Crystal record: Ba6Zn3InGe4 (C2)

This crystal was modelled from Ba3Al2Ge2 (Immm) by replacing Al by Zn, then replacing 25% of the Zn by In in an ordered pattern.

Method
We optimised the atoms and lattice with plane-wave r2SCAN in our DFT code, keeping the symmetry. We then ran the hybrid HSE06 (our DFT code) on the result. For comparison we relaxed it with PBEsol (our DFT code).

Computing times, on virtual CPUs of a shared AMD EPYC server
Method | k-points | One run
r2SCAN (our DFT code) | 5×5×5 | 3.3 min on 2 CPUs
r2SCAN (VASP) | 5×5×5 | not given
PBEsol (our DFT code) | 5×5×5 | 4 min on 1 CPU
HSE06 (our DFT code) | 5×5×5 | 2.6 min on 12 CPUs
One run is the wall time to compute the 14-atom cell from scratch, at fixed geometry with those k-points, plus any analysis of its bands, orbitals and charges, which differs between methods.

HSE06 tends to make a metal's bands too wide and its moments too large, so a GGA is often nearer to measurement. The density of states is a broadened average over interpolated bands, and can be 20% or more from the value at the Fermi level itself.

Structure
The crystal is monoclinic (C2). Its primitive cell in extended XYZ format, in Å:
14
Lattice="4.465 5.0114 0 4.4644 -5.0108 0 -2.2325 -2.5057 -10.0017" pbc="T T T"
In 2.232 -2.505 -1.252
Zn 2.233 2.506 -1.313
Zn 0 0 -8.706
Zn 4.465 0 -8.566
Ge 4.533 -2.507 -2.733
Ge 4.396 2.508 -2.733
Ge 2.247 -5.009 -7.348
Ge 2.217 -0.002 -7.348
Ba 2.233 2.506 -9.977
Ba 2.232 -2.505 -9.978
Ba 4.46 -2.52 -6.328
Ba 0.004 -2.491 -6.328
Ba 6.693 -0.015 -3.702
Ba 2.236 0.016 -3.702

Stability
At 0 K, the machine-learned potential PET-MAD-S 1.6 finds no imaginary vibration in a supercell of 56 atoms. Its r2SCAN energy of mixing from Ba3Zn2Ge2 and Ba3In2Ge2 in the Immm structure is +4 meV/atom.

Properties
Property | Method and value
Formation energy (eV/atom) | r2SCAN gives −0.562, PBEsol gives −0.477
Volume per atom (Å³) | r2SCAN gives 31.97, PBEsol gives 30.52
Density of states within 0.4 eV of E_F (states/eV per atom) | r2SCAN gives 0.53, HSE06 gives 0.43, PBEsol gives 0.63

It has no band gap in r2SCAN. It has none in HSE06 either.